Relaxed structures: NiGe

Superlattices of NiGe and IrGe were built with (010) interfaces. Each has n planes of Ni and then n of Ir, and n was varied. Each stands free: its atoms and lattice relaxed, so the two kinds of layer share one in-plane lattice. The two pure crystals are given unstrained, in the same structure.

NiGe (Pnma), relaxed in optB86b-vdW (VASP):
{"group": "Pnma", "cell": {"a": 5.388, "b": 3.479, "c": 5.809}, "sites": [["Ge", "4c", 0.191, 0.25, 0.4111], ["Ni", "4c", 0.0059, 0.25, 0.8099]]}

NiGe (Pnma), relaxed in LAK (VASP):
{"group": "Pnma", "cell": {"a": 5.411, "b": 3.479, "c": 5.917}, "sites": [["Ge", "4c", 0.1895, 0.25, 0.4163], ["Ni", "4c", 0.003, 0.25, 0.8069]]}

NiIrGe2 (Pmc21), 1 + 1 superlattice, relaxed in r2SCAN (VASP):
{"group": "Pmc2_1", "cell": {"a": 3.522, "b": 6.03, "c": 5.46}, "sites": [["Ge", "2a", 0, 0.3212, 0.1884], ["Ge", "2b", 0.5, 0.1578, 0.8118], ["Ir", "2b", 0.5, 0.4448, 0.4973], ["Ni", "2a", 0, 0.0522, 0.5026]]}

NiIrGe2 (Pmc21), 1 + 1 superlattice, relaxed in PBEsol (GPAW):
{"group": "Pmc2_1", "cell": {"a": 3.52, "b": 5.971, "c": 5.44}, "sites": [["Ge", "2a", 0, 0.3218, 0.1862], ["Ge", "2b", 0.5, 0.1543, 0.8129], ["Ir", "2b", 0.5, 0.4426, 0.4956], ["Ni", "2a", 0, 0.0559, 0.5053]]}

NiIrGe2 (Pmc21), 1 + 1 superlattice, relaxed in optB86b-vdW (VASP):
{"group": "Pmc2_1", "cell": {"a": 3.567, "b": 6.038, "c": 5.496}, "sites": [["Ge", "2a", 0, 0.323, 0.1884], ["Ge", "2b", 0.5, 0.1536, 0.8105], ["Ir", "2b", 0.5, 0.4442, 0.4966], ["Ni", "2a", 0, 0.055, 0.5045]]}

NiIrGe2 (Pmc21), 1 + 1 superlattice, relaxed in LAK (VASP):
{"group": "Pmc2_1", "cell": {"a": 3.557, "b": 6.12, "c": 5.521}, "sites": [["Ge", "2a", 0, 0.3228, 0.1872], ["Ge", "2b", 0.5, 0.1623, 0.8125], ["Ir", "2b", 0.5, 0.4461, 0.498], ["Ni", "2a", 0, 0.0512, 0.5023]]}

NiIrGe2 (P21/c), 2 + 2 superlattice, relaxed in PBEsol (GPAW):
{"group": "P2_1/c", "cell": {"a": 6.842, "b": 6.062, "c": 5.509, "beta": 90.21}, "sites": [["Ge", "4e", 0.1177, 0.5671, 0.19], ["Ge", "4e", 0.3662, 0.09, 0.3136], ["Ir", "4e", 0.3651, 0.6967, 0.502], ["Ni", "4e", 0.1144, 0.1932, 0.0069]]}

IrGe (Pnma), relaxed in optB86b-vdW (VASP):
{"group": "Pnma", "cell": {"a": 5.602, "b": 3.614, "c": 6.307}, "sites": [["Ge", "4c", 0.1936, 0.25, 0.4202], ["Ir", "4c", 0.0038, 0.25, 0.7919]]}

IrGe (Pnma), relaxed in LAK (VASP):
{"group": "Pnma", "cell": {"a": 5.645, "b": 3.587, "c": 6.375}, "sites": [["Ge", "4c", 0.1911, 0.25, 0.4243], ["Ir", "4c", 0.0033, 0.75, 0.2115]]}
